Computed properties of Cu6BiPS8 (F-43m)

This crystal was modelled from Cu3AsS4 (P-43m) by replacing As by Bi, then replacing 50% of the Bi by P in an ordered pattern.

We optimised the atoms and lattice with plane-wave r2SCAN in VASP, keeping the symmetry. For comparison we relaxed it with PBEsol (GPAW) and the machine-learned potential PET-OMat-S.

Computing times, on virtual CPUs of a shared Intel Xeon server
Method | k-points | One run
r2SCAN (VASP) | 5×5×5 | not given
r2SCAN (GPAW) | 5×5×5 | 14 min on 8 CPUs
PBEsol (GPAW) | 5×5×5 | 3.1 min on 2 CPUs
HSE06 (VASP) | 3×3×3 | not given
PET-OMat-S | n/a | under 1 s on 1 CPU
One run is the wall time to compute the 16-atom cell from scratch, at fixed geometry with those k-points, plus any analysis of its bands, orbitals and charges, which differs between methods.

The formation energy's elemental references include orthorhombic P and the S8 molecule. The density of states is a broadened average over interpolated bands, and can be 20% or more from the value at the Fermi level itself.

data_Cu6BiPS8
_symmetry_space_group_name_H-M 'F-43m'
_symmetry_Int_Tables_number 216
_cell_length_a 10.634
_cell_length_b 10.634
_cell_length_c 10.634
_cell_angle_alpha 90
_cell_angle_beta 90
_cell_angle_gamma 90
loop_
_atom_site_label
_atom_site_fract_x
_atom_site_fract_y
_atom_site_fract_z
S1 0.1175 0.1175 0.1175
S2 0.1368 0.1368 0.6368
Cu1 0.0002 0.25 0.75
P1 0 0 0
Bi1 0 0 0.5

At 0 K, PET-OMat-S finds no imaginary vibration at the zone centre. Its r2SCAN energy of mixing from Cu3BiS4 and Cu3PS4 in the P-43m structure is +48 meV/atom.

Property | Method and value
Formation energy (eV/atom) | r2SCAN gives −0.272, PBEsol gives −0.225, PET-OMat-S gives −0.189
Volume per atom (Å³) | r2SCAN gives 18.79, PBEsol gives 18.47, PET-OMat-S gives 19.15
Bulk modulus (GPa) | PET-OMat-S gives 66
Density of states within 0.4 eV of E_F (states/eV per atom) | r2SCAN gives 0.37, PBEsol gives 0.39

It has no band gap in r2SCAN, and the states at the Fermi level are mainly Cu d and S p.